Trigonal Mo5S2Se6Te2 from first principles

This crystal was built from Hf5S2Se6Te2 (P3m1; itself made from HfSe2 by substitution) by replacing Hf by Mo.

Structure relaxed by rVV10 in our DFT code. Relaxed separately: r2SCAN+rVV10 (our DFT code) and vdW-DF3-opt1 (Quantum ESPRESSO).

Computing times, on virtual CPUs of a shared AMD EPYC server
Method | k-points | One run
rVV10 (our DFT code) | 9×9×1 | 53 s on 1 CPU
vdW-DF3-opt1 (Quantum ESPRESSO) | 9×9×1 | not given
r2SCAN+rVV10 (our DFT code) | 9×9×1 | 29 s on 2 CPUs
HSE06 (our DFT code) | 9×9×1 | 71 s on 8 CPUs
One run is the wall time to compute the 15-atom cell from scratch, at fixed geometry with those k-points, plus any analysis of its bands, orbitals and charges, which differs between methods.

A machine-learned potential finds that this structure, once disturbed, distorts and gains at least 111 meV per atom. The formation energy's elemental references include the S8 molecule. vdW-DF3-opt1 is a nonlocal van der Waals functional of the third generation, whose exchange and kernel were fitted together to molecular dimers. The geometry comes from the rVV10 functional, which tends to make lattice constants too large, by up to about 3%.

Property | Method and value
Formation energy (eV/atom) | rVV10 gives −0.361, r2SCAN+rVV10 gives −0.473, vdW-DF3-opt1 gives −0.449
Volume per atom (Å³) | rVV10 gives 21.68, r2SCAN+rVV10 gives 21.02, vdW-DF3-opt1 gives 20.55
Highest TO phonon at Γ (cm⁻¹) | rVV10 gives 355, r2SCAN+rVV10 gives 382

It has no band gap in rVV10. It has none in HSE06 either.

At 0 K, rVV10 finds a vibration that is very soft or unstable.

The crystal is trigonal (P3m1). Its primitive cell in fractional coordinates:
a, b, c = 3.373, 3.373, 33.007 Å; α, β, γ = 90°, 90°, 120°
S 0 0 0.3466
S 0.6667 0.3333 0.263
Se 0.6667 0.3333 0.0528
Se 0 0 0.5377
Se 0.6667 0.3333 0.444
Se 0.6667 0.3333 0.6413
Se 0 0 0.9492
Se 0.6667 0.3333 0.8562
Te 0 0 0.1574
Te 0 0 0.745
Mo 0.3333 0.6667 0.001
Mo 0.3333 0.6667 0.2189
Mo 0.3333 0.6667 0.3917
Mo 0.3333 0.6667 0.5895
Mo 0.3333 0.6667 0.8056